Relaxed structures: Cu3AsSe4

In Cu3AsSe4, one As atom in 4 was replaced by Fe or Co. All runs used one cell of 32 atoms, in which the atoms and the lattice relaxed.

Fe substituting for As in Cu3AsSe4 (I-42m), 1 in 4, spin-polarized, relaxed in r2SCAN (VASP):
{"group": "I-4m2", "cell": {"a": 7.837, "c": 22.064}, "sites": [["As", "2a", 0, 0, 0], ["As", "2c", 0, 0.5, 0.25], ["As", "2d", 0, 0.5, 0.75], ["Cu", "4e", 0, 0, 0.2524], ["Cu", "4f", 0, 0.5, 0.0019], ["Cu", "16j", 0.2469, 0.253, 0.1239], ["Fe", "2b", 0, 0, 0.5], ["Se", "8i", 0, 0.2444, 0.1865], ["Se", "8i", 0, 0.2472, 0.4379], ["Se", "8i", 0, 0.248, 0.6839], ["Se", "8i", 0, 0.254, 0.9359]]}

Fe substituting for As in Cu3AsSe4 (I-42m), 1 in 4, spin-polarized, relaxed in PBEsol (VASP):
{"group": "I-4m2", "cell": {"a": 7.793, "c": 21.827}, "sites": [["As", "2a", 0, 0, 0], ["As", "2c", 0, 0.5, 0.25], ["As", "2d", 0, 0.5, 0.75], ["Cu", "4e", 0, 0, 0.2503], ["Cu", "4f", 0, 0.5, 0.0022], ["Cu", "16j", 0.246, 0.2512, 0.3766], ["Fe", "2b", 0, 0, 0.5], ["Se", "8i", 0, 0.2425, 0.684], ["Se", "8i", 0, 0.2433, 0.4396], ["Se", "8i", 0, 0.2436, 0.1844], ["Se", "8i", 0, 0.2577, 0.9355]]}

Co substituting for As in Cu3AsSe4 (I-42m), 1 in 4, spin-polarized, relaxed in r2SCAN (VASP):
{"group": "I-4m2", "cell": {"a": 7.811, "c": 22.093}, "sites": [["As", "2a", 0, 0, 0], ["As", "2c", 0, 0.5, 0.25], ["As", "2d", 0, 0.5, 0.75], ["Co", "2b", 0, 0, 0.5], ["Cu", "4e", 0, 0, 0.2517], ["Cu", "4f", 0, 0.5, 0.0027], ["Cu", "16j", 0.2449, 0.2526, 0.3768], ["Se", "8i", 0, 0.244, 0.4394], ["Se", "8i", 0, 0.2448, 0.1858], ["Se", "8i", 0, 0.247, 0.6839], ["Se", "8i", 0, 0.2548, 0.936]]}

Co substituting for As in Cu3AsSe4 (I-42m), 1 in 4, spin-polarized, relaxed in PBEsol (VASP):
{"group": "I-4m2", "cell": {"a": 7.761, "c": 21.851}, "sites": [["As", "2a", 0, 0, 0], ["As", "2c", 0, 0.5, 0.25], ["As", "2d", 0, 0.5, 0.75], ["Co", "2b", 0, 0, 0.5], ["Cu", "4e", 0, 0, 0.2493], ["Cu", "4f", 0, 0.5, 0.0039], ["Cu", "16j", 0.2449, 0.2503, 0.3773], ["Se", "8i", 0, 0.2373, 0.441], ["Se", "8i", 0, 0.2415, 0.6844], ["Se", "8i", 0, 0.2445, 0.1834], ["Se", "8i", 0, 0.2595, 0.936]]}
